Relaxed structures: Zr4PdAu

In Zr4PdAu, every Au atom was replaced by Li, Zn, Pt or Hg. Each began in the structure of Zr4PdAu, and the atoms and the lattice relaxed within its symmetry.

Zr4PdAu (P4/mmm), relaxed in optB88-vdW (VASP):
{"group": "P4/mmm", "cell": {"a": 3.32, "c": 11.227}, "sites": [["Au", "1d", 0.5, 0.5, 0.5], ["Pd", "1a", 0, 0, 0], ["Zr", "2g", 0, 0, 0.3352], ["Zr", "2h", 0.5, 0.5, 0.1523]]}

Zr4PdAu (P4/mmm), relaxed in BEEF-vdW (VASP):
{"group": "P4/mmm", "cell": {"a": 3.326, "c": 11.387}, "sites": [["Au", "1d", 0.5, 0.5, 0.5], ["Pd", "1a", 0, 0, 0], ["Zr", "2g", 0, 0, 0.3344], ["Zr", "2h", 0.5, 0.5, 0.1532]]}

Zr4PdAu (P4/mmm), relaxed in LDA (SIESTA):
{"group": "P4/mmm", "cell": {"a": 3.264, "c": 10.922}, "sites": [["Au", "1d", 0.5, 0.5, 0.5], ["Pd", "1a", 0, 0, 0], ["Zr", "2g", 0, 0, 0.3363], ["Zr", "2h", 0.5, 0.5, 0.1521]]}

Zr4PdLi (P4/mmm), relaxed in PBEsol (our DFT code):
{"group": "P4/mmm", "cell": {"a": 3.27, "c": 11.161}, "sites": [["Li", "1d", 0.5, 0.5, 0.5], ["Pd", "1a", 0, 0, 0], ["Zr", "2g", 0, 0, 0.3322], ["Zr", "2h", 0.5, 0.5, 0.152]]}

Zr4PdLi (P4/mmm), relaxed in optB88-vdW (VASP):
{"group": "P4/mmm", "cell": {"a": 3.299, "c": 11.275}, "sites": [["Li", "1d", 0.5, 0.5, 0.5], ["Pd", "1a", 0, 0, 0], ["Zr", "2g", 0, 0, 0.333], ["Zr", "2h", 0.5, 0.5, 0.1533]]}

Zr4PdLi (P4/mmm), relaxed in r2SCAN+SOC (our DFT code):
{"group": "P4/mmm", "cell": {"a": 3.299, "c": 11.398}, "sites": [["Li", "1d", 0.5, 0.5, 0.5], ["Pd", "1a", 0, 0, 0], ["Zr", "2g", 0, 0, 0.3296], ["Zr", "2h", 0.5, 0.5, 0.1511]]}

Zr4PdLi (P4/mmm), relaxed in HSE06 (our DFT code):
{"group": "P4/mmm", "cell": {"a": 3.284, "c": 11.497}, "sites": [["Li", "1d", 0.5, 0.5, 0.5], ["Pd", "1a", 0, 0, 0], ["Zr", "2g", 0, 0, 0.3277], ["Zr", "2h", 0.5, 0.5, 0.1514]]}

Zr4PdZn (P4/mmm), relaxed in r2SCAN (our DFT code):
{"group": "P4/mmm", "cell": {"a": 3.318, "c": 10.978}, "sites": [["Pd", "1a", 0, 0, 0], ["Zn", "1d", 0.5, 0.5, 0.5], ["Zr", "2g", 0, 0, 0.3436], ["Zr", "2h", 0.5, 0.5, 0.1561]]}

Zr4PdZn (P4/mmm), relaxed in PBEsol (our DFT code):
{"group": "P4/mmm", "cell": {"a": 3.295, "c": 10.775}, "sites": [["Pd", "1a", 0, 0, 0], ["Zn", "1d", 0.5, 0.5, 0.5], ["Zr", "2g", 0, 0, 0.344], ["Zr", "2h", 0.5, 0.5, 0.1562]]}

Zr4PdZn (P4/mmm), relaxed in optB88-vdW (VASP):
{"group": "P4/mmm", "cell": {"a": 3.325, "c": 10.924}, "sites": [["Pd", "1a", 0, 0, 0], ["Zn", "1d", 0.5, 0.5, 0.5], ["Zr", "2g", 0, 0, 0.3434], ["Zr", "2h", 0.5, 0.5, 0.1567]]}

Zr4PdZn (P4/mmm), relaxed in r2SCAN+SOC (our DFT code):
{"group": "P4/mmm", "cell": {"a": 3.318, "c": 10.974}, "sites": [["Pd", "1a", 0, 0, 0], ["Zn", "1d", 0.5, 0.5, 0.5], ["Zr", "2g", 0, 0, 0.3436], ["Zr", "2h", 0.5, 0.5, 0.1562]]}

Zr4PdZn (P4/mmm), relaxed in HSE06 (our DFT code):
{"group": "P4/mmm", "cell": {"a": 3.306, "c": 11.098}, "sites": [["Pd", "1a", 0, 0, 0], ["Zn", "1d", 0.5, 0.5, 0.5], ["Zr", "2g", 0, 0, 0.3412], ["Zr", "2h", 0.5, 0.5, 0.1564]]}

Zr4PdPt (P4/mmm), relaxed in PBEsol (our DFT code):
{"group": "P4/mmm", "cell": {"a": 3.331, "c": 10.496}, "sites": [["Pd", "1a", 0, 0, 0], ["Pt", "1d", 0.5, 0.5, 0.5], ["Zr", "2g", 0, 0, 0.3452], ["Zr", "2h", 0.5, 0.5, 0.1575]]}

Zr4PdPt (P4/mmm), relaxed in optB88-vdW (VASP):
{"group": "P4/mmm", "cell": {"a": 3.36, "c": 10.66}, "sites": [["Pd", "1a", 0, 0, 0], ["Pt", "1d", 0.5, 0.5, 0.5], ["Zr", "2g", 0, 0, 0.3448], ["Zr", "2h", 0.5, 0.5, 0.158]]}

Zr4PdPt (P4/mmm), relaxed in r2SCAN+SOC (our DFT code):
{"group": "P4/mmm", "cell": {"a": 3.354, "c": 10.661}, "sites": [["Pd", "1a", 0, 0, 0], ["Pt", "1d", 0.5, 0.5, 0.5], ["Zr", "2g", 0, 0, 0.3458], ["Zr", "2h", 0.5, 0.5, 0.158]]}

Zr4PdPt (P4/mmm), relaxed in HSE06 (our DFT code):
{"group": "P4/mmm", "cell": {"a": 3.337, "c": 10.741}, "sites": [["Pd", "1a", 0, 0, 0], ["Pt", "1d", 0.5, 0.5, 0.5], ["Zr", "2g", 0, 0, 0.3455], ["Zr", "2h", 0.5, 0.5, 0.1585]]}

Zr4PdHg (P4/mmm), relaxed in PBEsol (our DFT code):
{"group": "P4/mmm", "cell": {"a": 3.303, "c": 11.304}, "sites": [["Hg", "1d", 0.5, 0.5, 0.5], ["Pd", "1a", 0, 0, 0], ["Zr", "2g", 0, 0, 0.3282], ["Zr", "2h", 0.5, 0.5, 0.1485]]}

Zr4PdHg (P4/mmm), relaxed in optB88-vdW (VASP):
{"group": "P4/mmm", "cell": {"a": 3.338, "c": 11.447}, "sites": [["Hg", "1d", 0.5, 0.5, 0.5], ["Pd", "1a", 0, 0, 0], ["Zr", "2g", 0, 0, 0.3269], ["Zr", "2h", 0.5, 0.5, 0.149]]}

Zr4PdHg (P4/mmm), relaxed in BEEF-vdW (VASP):
{"group": "P4/mmm", "cell": {"a": 3.342, "c": 11.642}, "sites": [["Hg", "1d", 0.5, 0.5, 0.5], ["Pd", "1a", 0, 0, 0], ["Zr", "2g", 0, 0, 0.3256], ["Zr", "2h", 0.5, 0.5, 0.1492]]}

Zr4PdHg (P4/mmm), relaxed in r2SCAN+SOC (our DFT code):
{"group": "P4/mmm", "cell": {"a": 3.336, "c": 11.409}, "sites": [["Hg", "1d", 0.5, 0.5, 0.5], ["Pd", "1a", 0, 0, 0], ["Zr", "2g", 0, 0, 0.3297], ["Zr", "2h", 0.5, 0.5, 0.1493]]}

Zr4PdHg (P4/mmm), relaxed in HSE06 (our DFT code):
{"group": "P4/mmm", "cell": {"a": 3.318, "c": 11.548}, "sites": [["Hg", "1d", 0.5, 0.5, 0.5], ["Pd", "1a", 0, 0, 0], ["Zr", "2g", 0, 0, 0.3276], ["Zr", "2h", 0.5, 0.5, 0.1495]]}

Zr4PdHg (P4/mmm), relaxed in LDA (SIESTA):
{"group": "P4/mmm", "cell": {"a": 3.294, "c": 10.992}, "sites": [["Hg", "1d", 0.5, 0.5, 0.5], ["Pd", "1a", 0, 0, 0], ["Zr", "2g", 0, 0, 0.3301], ["Zr", "2h", 0.5, 0.5, 0.1499]]}
